Cd4HfSnO8 (P2/m)

This crystal was derived from Cd2SnO4 (Imma) by relaxing it anew from a structure of space group Pbam, then replacing 50% of the Sn by Hf in an ordered pattern.

How was it computed?
PBE: plane-wave DFT (VASP), gave the structure
HSE06@PBE: hybrid DFT (GPAW), at the PBE geometry
MACE-MPA-0: machine-learned potential, relaxed for itself

Computing times, on virtual CPUs of a shared server
Method | k-points | One run
PBE (VASP) | 4×3×8 | not given
r2SCAN (VASP) | 4×3×8 | not given
HSE06@PBE (GPAW) | 3×2×4 | 3.9 min on 8 CPUs
MACE-MPA-0 | n/a | under 1 s on 1 CPU
One run is the wall time to compute the 14-atom cell from scratch, at fixed geometry with those k-points, plus any analysis of its bands, orbitals and charges, which differs between methods.

What does the calculation predict?
Property | Method and value
Band gap (eV) | PBE gives 0.86, HSE06@PBE gives 2.22
Formation energy (eV/atom) | PBE gives −1.696, MACE-MPA-0 gives −1.839
Volume per atom (Å³) | PBE gives 13.36, MACE-MPA-0 gives 13.29
Bulk modulus (GPa) | MACE-MPA-0 gives 132
Harmonic-mean electron mass (m_e) | PBE gives 0.174

In PBE the valence edge is mainly O p; the conduction edge is mainly Cd s and O s.

What is known of its stability?
At 0 K, MACE-MPA-0 finds no imaginary vibration in a supercell of 28 atoms.

Where are the atoms?
data_Cd4HfSnO8
_symmetry_space_group_name_H-M 'P2/m'
_symmetry_Int_Tables_number 10
_cell_length_a 5.611
_cell_length_b 3.239
_cell_length_c 10.294
_cell_angle_alpha 90
_cell_angle_beta 91.19
_cell_angle_gamma 90
loop_
_atom_site_label
_atom_site_fract_x
_atom_site_fract_y
_atom_site_fract_z
O1 0.1463 0 0.8128
O2 0.3548 0 0.3119
O3 0.2659 0.5 0.5405
O4 0.2269 0.5 0.0467
Cd1 0.0505 0.5 0.3244
Cd2 0.5509 0.5 0.1808
Hf1 0 0 0
Sn1 0.5 0 0.5

Hf has 6 O at 2.11 Å; Cd has 6 O at 2.26 to 2.68 Å; Sn has 6 O at 2.09 to 2.13 Å.